Crystal record: Li2Lu (Fd-3m)

This crystal was derived from Li2La (Fd-3m; itself made from Li2Ca by substitution) by replacing La by Lu.

The geometry is from PBEsol (VASP, 520 eV cutoff) under symmetry constraints. Values from the machine-learned potential SevenNet-l3i5 follow a separate relaxation.

Computing times, on virtual CPUs of a shared server
Method | k-points | One run
PBEsol (VASP) | 8×8×8 | 1.9 min on 1 CPU
SevenNet-l3i5 | n/a | under 1 s on 1 CPU
One run is the wall time to compute the 6-atom cell from scratch, at fixed geometry with those k-points, plus any analysis of its bands, orbitals and charges, which differs between methods.

The density of states is a broadened average over interpolated bands, and can be 20% or more from the value at the Fermi level itself.

The crystal is cubic (Fd-3m). Its primitive cell in extended XYZ format, in Å:
6
Lattice="0 4.0228 4.0228 4.0228 0 4.0228 4.0228 4.0228 0" pbc="T T T"
Li 3.017 3.017 1.006
Li 3.017 1.006 3.017
Li 1.006 1.006 1.006
Li 1.006 3.017 3.017
Lu 6.034 6.034 6.034
Lu 4.023 4.023 4.023

At 0 K, local-orbital WC in the program SIESTA finds no imaginary vibration at the zone centre. In PBEsol it is unstable against its elements.

Formation energy (eV/atom): PBEsol gives 0.151, SevenNet-l3i5 gives 0.102
Volume per atom (Å³): PBEsol gives 21.70, SevenNet-l3i5 gives 22.16
Bulk modulus (GPa): SevenNet-l3i5 gives 30
Density of states at E_F (states/eV per atom): PBEsol gives 0.82
Shear modulus (GPa): SevenNet-l3i5 gives 13
Highest phonon at Γ (cm⁻¹): SevenNet-l3i5 gives 511

It has no band gap in PBEsol.